Crystal record: ErCoSi (Pnma)

The starting structure is Materials Project mp-1102621.

VASP relaxed the atoms and the lattice in PBE, with PBE PAW potentials (Si, Co, Er_3), a 520 eV cutoff, Gaussian smearing of 0.1 eV and 4×7×4 k-points along the computed cell's own vectors. The spins are collinear and spin–orbit coupling is left out, so no moment has an orbital part. An atom's moment is the part within a sphere round it, so the atoms' moments needn't add up to the cell's.

Computing times, on virtual CPUs of a shared Intel Xeon server
Method | k-points | Work | Runs | Total CPU time
PBE (VASP) | 4×7×4 | 1 cell of 12 atoms, relaxed | 5 | 3.7 h
A total includes any relaxation, mostly from another method's geometry, and further runs for band edges, spin states, other properties or references, whose cells and meshes can differ.

The 4f electrons of Er are frozen in the core, as in Er³⁺, so no computed moment includes theirs. By Hund's rules the free ion has 9 μB, from spin and orbit together, and a crystal's field can lower that. The PBE formation energy is against the pure elements, each relaxed by the same method, and has no fitted corrections. In a test on known compounds, such values lay typically 0.05 eV per atom from measured enthalpies, and over 0.18 in one case of ten. It doesn't show whether the crystal is stable against other compounds.

The crystal is orthorhombic (Pnma). Its 12-atom cell in extended XYZ format, in Å:
12
Lattice="6.7954 0 0 0 4.1479 0 0 0 6.9351" pbc="T T T"
Si 2.062 1.037 2.743
Si 5.459 1.037 0.724
Si 4.734 3.111 4.192
Si 1.336 3.111 6.211
Co 1.011 1.037 0.457
Co 4.409 1.037 3.01
Co 5.784 3.111 6.478
Co 2.387 3.111 3.925
Er 6.694 1.037 4.79
Er 3.296 1.037 5.613
Er 0.101 3.111 2.145
Er 3.499 3.111 1.322

Spin moments in μB, without the 4f electrons of Er, in the same order of atoms:
PBE: 0.00 0.00 0.00 0.00 0.00 0.00 0.00 0.00 0.00 0.00 0.00 0.00

Property | Method and value
Net spin moment of the 12-atom cell, without the 4f electrons of Er | PBE gives 0.00 μB
Formation energy | PBE gives −0.748 eV/atom
Volume | PBE gives 16.29 Å³ per atom

In PBE the state given has no atom with a moment of 0.1 μB or more, and no gap or one of under 0.1 eV. Its spins started with sizes of 2.5 μB on Co. The crystal was first relaxed from a start with parallel spins, and two other patterns of signs were then tried at that geometry. Both ended with much the same moments as the first. An order that wasn't tried may lie lower. The relaxation kept the symmetry of the atoms and their starting spins. Any distortions of under 0.02 Å were then averaged out.